Computed properties of Ca2HfTi3Ir4 (C222)

This crystal was built from CaHf2Ir2 (I4/mmm) by replacing 75% of the Hf by Zr in an ordered pattern, then replacing Zr by Ti.

How was it computed?
r2SCAN: meta-GGA DFT (VASP), gave the structure
PBEsol: plane-wave DFT (GPAW), relaxed for itself
MACE-MPA-0: machine-learned potential, relaxed for itself

Computing times, on virtual CPUs of a shared Intel Xeon server
Method | k-points | One run
r2SCAN (VASP) | 5×6×6 | not given
PBEsol (GPAW) | 5×6×6 | 2.4 min on 6 CPUs
OFR2 (VASP) | 5×6×6 | not given
MACE-MPA-0 | n/a | under 1 s on 1 CPU
One run is the wall time to compute the 10-atom cell from scratch, at fixed geometry with those k-points, plus any analysis of its bands, orbitals and charges, which differs between methods.

The density of states is a broadened average over interpolated bands, and can be 20% or more from the value at the Fermi level itself.

What does the calculation predict?
Method | Formation energy (eV/atom) | Volume per atom (Å³) | Bulk modulus (GPa) | Density of states at E_F (states/eV per atom)
r2SCAN | −0.817 | 20.05 | n/a | 0.74
PBEsol | −0.642 | 19.64 | n/a | 0.77
MACE-MPA-0 | −0.729 | 20.29 | 111 | n/a

It has no band gap in r2SCAN, and the states at the Fermi level are mainly Ti d and Ir p.

What is known of its stability?
At 0 K, MACE-MPA-0 finds no imaginary vibration in a supercell of 80 atoms.

Where are the atoms?
The crystal is orthorhombic (C222). Its primitive cell in fractional coordinates:
a, b, c = 6.062, 6.049, 6.248 Å; α, β, γ = 118.95°, 90°, 90°
Ca 0.0029 0 0
Ca 0.4971 0.5 0
Ti 0.75 0.5 0.5
Ti 0.25 0 0.5
Ti 0.25 0.5 0.5
Hf 0.75 0 0.5
Ir 0.0058 0.3863 0.7622
Ir 0.4942 0.8759 0.7622
Ir 0.4942 0.1241 0.2378
Ir 0.0058 0.6137 0.2378